Ni5AgIn6 (Immm)

This crystal was derived from NiIn (P6/mmm) by replacing 16.7% of the Ni by Ag in an ordered pattern.

We optimised the atoms and lattice with plane-wave r2SCAN in VASP, keeping the symmetry. For comparison we relaxed it with the machine-learned potential PET-OMat-S.

Computing times, on virtual CPUs of a shared Intel Xeon server
Method | k-points | One run
r2SCAN (VASP) | 7×7×7 | 4.5 min on 16 CPUs
PET-OMat-S | n/a | under 1 s on 1 CPU
One run is the wall time to compute the 12-atom cell from scratch, at fixed geometry with those k-points, plus any analysis of its bands, orbitals and charges, which differs between methods.

The properties listed below are for a state with no moment on Ni. The density of states is a broadened average over interpolated bands, and can be 20% or more from the value at the Fermi level itself.

{"space_group": "Immm (No. 71)", "abc_angstrom": [5.398, 8.808, 9.058], "angles": [90, 90, 90], "sites": [["Ag", "2b", 0.5, 0, 0], ["Ni", "2c", 0, 0, 0.5], ["Ni", "8m", 0.2512, 0, 0.2544], ["In", "2a", 0, 0, 0], ["In", "2d", 0, 0.5, 0], ["In", "8l", 0, 0.2429, 0.3213]]}

Property | r2SCAN | PET-OMat-S
Formation energy (eV/atom) | −0.165 | −0.129
Volume per atom (Å³) | 17.94 | 18.47
Bulk modulus (GPa) | n/a | 95
Density of states within 0.4 eV of E_F (states/eV per atom) | 0.48 | n/a

It has no band gap in r2SCAN, and the states at the Fermi level are mainly Ni d.

At 0 K, PET-OMat-S finds no imaginary vibration in a supercell of 24 atoms. Its r2SCAN energy of mixing from NiIn and AgIn in the P6/mmm structure is +27 meV/atom.